Tetragonal Ru12Al2Ge from first principles

This crystal was built from Fe4Ga (I4/m) by replacing Fe by Ru, then replacing 66.7% of the Ga by Al in an ordered pattern, then replacing Ga by Ge.

We optimised the atoms and lattice with plane-wave r2SCAN in VASP, keeping the symmetry. For comparison we relaxed it with the machine-learned potential PET-OMat-S.

Computing times, on virtual CPUs of a shared Intel Xeon server
Method | k-points | One run
r2SCAN (VASP) | 6×6×6 | not given
r2SCAN (GPAW) | 6×6×6 | 23 min on 8 CPUs
TM (VASP) | 6×6×6 | not given
PET-OMat-S | n/a | under 1 s on 1 CPU
PBEsol+DMFT (w2dynamics) | 6×6×6 | not given
One run is the wall time to compute the 15-atom cell from scratch, at fixed geometry with those k-points, plus any analysis of its bands, orbitals and charges, which differs between methods. DMFT's k-points and times are for primitive cells, which can have fewer atoms, and one run covers its bands and all the iterations of its loop.

The density of states is a broadened average over interpolated bands, and can be 20% or more from the value at the Fermi level itself. The k-mesh alone can make changes of about 3% in the density of states, so its trend here is hardly resolved. A review of the runs doubts the density of states, as the average over energy may be far from the value at the Fermi level itself, and can even change the other way.

Tetragonal, I4/m (No. 87), with a = 6.016 Å, c = 11.360 Å
Ru 16i (0.305, 0.101, 0.1677), 8h (0.194, 0.400, 0)
Al 4e (0, 0, 0.3360)
Ge 2a (0, 0, 0)

Property | r2SCAN | PET-OMat-S
Formation energy (eV/atom) | −0.042 | −0.036
Volume per atom (Å³) | 13.70 | 13.93
Bulk modulus (GPa) | n/a | 250
Density of states within 0.4 eV of E_F (states/eV per atom) | 1.11 | n/a

It has no band gap in r2SCAN, and the states at the Fermi level are mainly Ru d. Dynamical mean-field theory (PBEsol+DMFT in w2dynamics; U = 4.7 eV and J = 0.62 eV on Ru d) describes the paramagnet at 600 K. Such results depend on U and J. The paramagnet is a Fermi liquid. It has a mass enhancement of 1.3 and no large unscreened d moment.

At 0 K, PET-OMat-S finds no imaginary vibration in a supercell of 60 atoms.